Relaxed structures: YTiZr2

Biaxial strain was applied to YTiZr2 in the (0001) plane. Positive strain is tensile. Indices refer to the conventional cell of the ordered crystal (P3m1). The atoms and the rest of the lattice relaxed, so that the only stress is the imposed one.

YTiZr2 (P3m1), -0.5% biaxial strain in the (0001) plane, relaxed in PBE:
{"group": "P3m1", "cell": {"a": 3.241, "c": 31.102}, "sites": [["Ti", "1b", "1/3", "2/3", 0.4214], ["Ti", "1b", "1/3", "2/3", 0.7543], ["Ti", "1b", "1/3", "2/3", 0.9077], ["Y", "1b", "1/3", "2/3", 0.075], ["Y", "1b", "1/3", "2/3", 0.2534], ["Y", "1b", "1/3", "2/3", 0.5881], ["Zr", "1a", 0, 0, 0.1642], ["Zr", "1a", 0, 0, 0.3462], ["Zr", "1a", 0, 0, 0.4968], ["Zr", "1a", 0, 0, 0.6795], ["Zr", "1a", 0, 0, 0.8309], ["Zr", "1a", 0, 0, 0.9823]]}

YTiZr2 (P3m1), -1% biaxial strain in the (0001) plane, relaxed in PBE:
{"group": "P3m1", "cell": {"a": 3.225, "c": 31.223}, "sites": [["Ti", "1b", "1/3", "2/3", 0.4214], ["Ti", "1b", "1/3", "2/3", 0.7543], ["Ti", "1b", "1/3", "2/3", 0.9077], ["Y", "1b", "1/3", "2/3", 0.075], ["Y", "1b", "1/3", "2/3", 0.2534], ["Y", "1b", "1/3", "2/3", 0.5882], ["Zr", "1a", 0, 0, 0.1642], ["Zr", "1a", 0, 0, 0.3462], ["Zr", "1a", 0, 0, 0.4968], ["Zr", "1a", 0, 0, 0.6795], ["Zr", "1a", 0, 0, 0.8309], ["Zr", "1a", 0, 0, 0.9823]]}

YTiZr2 (P3m1), -1.5% biaxial strain in the (0001) plane, relaxed in PBE:
{"group": "P3m1", "cell": {"a": 3.208, "c": 31.344}, "sites": [["Ti", "1b", "1/3", "2/3", 0.4214], ["Ti", "1b", "1/3", "2/3", 0.7543], ["Ti", "1b", "1/3", "2/3", 0.9077], ["Y", "1b", "1/3", "2/3", 0.075], ["Y", "1b", "1/3", "2/3", 0.2534], ["Y", "1b", "1/3", "2/3", 0.5882], ["Zr", "1a", 0, 0, 0.1642], ["Zr", "1a", 0, 0, 0.3463], ["Zr", "1a", 0, 0, 0.4968], ["Zr", "1a", 0, 0, 0.6795], ["Zr", "1a", 0, 0, 0.8309], ["Zr", "1a", 0, 0, 0.9823]]}

YTiZr2 (P3m1), -1.5% biaxial strain in the (0001) plane, other dimensions held, relaxed in PBE:
{"group": "P3m1", "cell": {"a": 3.208, "c": 30.982}, "sites": [["Ti", "1b", "1/3", "2/3", 0.4213], ["Ti", "1b", "1/3", "2/3", 0.7542], ["Ti", "1b", "1/3", "2/3", 0.9079], ["Y", "1b", "1/3", "2/3", 0.0751], ["Y", "1b", "1/3", "2/3", 0.2534], ["Y", "1b", "1/3", "2/3", 0.5881], ["Zr", "1a", 0, 0, 0.1643], ["Zr", "1a", 0, 0, 0.3459], ["Zr", "1a", 0, 0, 0.4969], ["Zr", "1a", 0, 0, 0.6791], ["Zr", "1a", 0, 0, 0.831], ["Zr", "1a", 0, 0, 0.9828]]}
